Crystal record: In3Ga3P5As (P3m1)

The starting structure is that of InP (F-43m), with 1/6 of the P replaced by As and 1/2 of the In replaced by Ga in one ordered arrangement.

The geometry is from PBE (VASP, 450 eV cutoff) under symmetry constraints. Single-point runs followed with the hybrid PBE0@PBE (GPAW) and r2SCAN (GPAW). Values from the machine-learned potential PET-MAD-S 1.6 follow a separate relaxation.

Computing times, on virtual CPUs of a shared server
Method | k-points | One run
PBE (VASP) | 7×7×1 | not given
r2SCAN (GPAW) | 7×7×1 | 4.9 min on 2 CPUs
PBE0@PBE (GPAW) | 4×4×1 | 81 s on 2 CPUs
PET-MAD-S 1.6 | n/a | under 1 s on 1 CPU
One run is the wall time to compute the 12-atom cell from scratch, at fixed geometry with those k-points, plus any analysis of its bands, orbitals and charges, which differs between methods.

The formation energy's elemental references include orthorhombic P.

Trigonal, P3m1 (No. 156), with a = 4.077 Å, c = 20.080 Å
P 1a (0, 0, 0.8915), 1c (2/3, 1/3, 0.7173), 1a (0, 0, 0.3573), 1c (2/3, 1/3, 0.2018), 1b (1/3, 2/3, 0.0464)
Ga 1a (0, 0, 0.0099), 1c (2/3, 1/3, 0.3208), 1b (1/3, 2/3, 0.1653)
As 1b (1/3, 2/3, 0.5387)
In 1c (2/3, 1/3, 0.8450), 1b (1/3, 2/3, 0.6706), 1a (0, 0, 0.4854)

Ga has 4 P at 2.38 to 2.47 Å.

Band gap (eV): PBE gives 0.09, PBE0@PBE gives 1.42, r2SCAN gives 0.48
Formation energy (eV/atom): PBE gives −0.279, PET-MAD-S 1.6 gives −0.400
Volume per atom (Å³): PBE gives 24.09, PET-MAD-S 1.6 gives 23.35
Bulk modulus (GPa): PBE gives 63, PET-MAD-S 1.6 gives 69
Harmonic-mean electron mass (m_e): r2SCAN gives 0.087
Harmonic-mean hole mass (m_e): r2SCAN gives 0.20

The PBE gap is so narrow that the bands may be crossed or inverted. G0W0@PBE in the program VASP has no result, as it needs a gap in the underlying bands, and they have none.

At 0 K, PBE finds no imaginary vibration at the zone centre.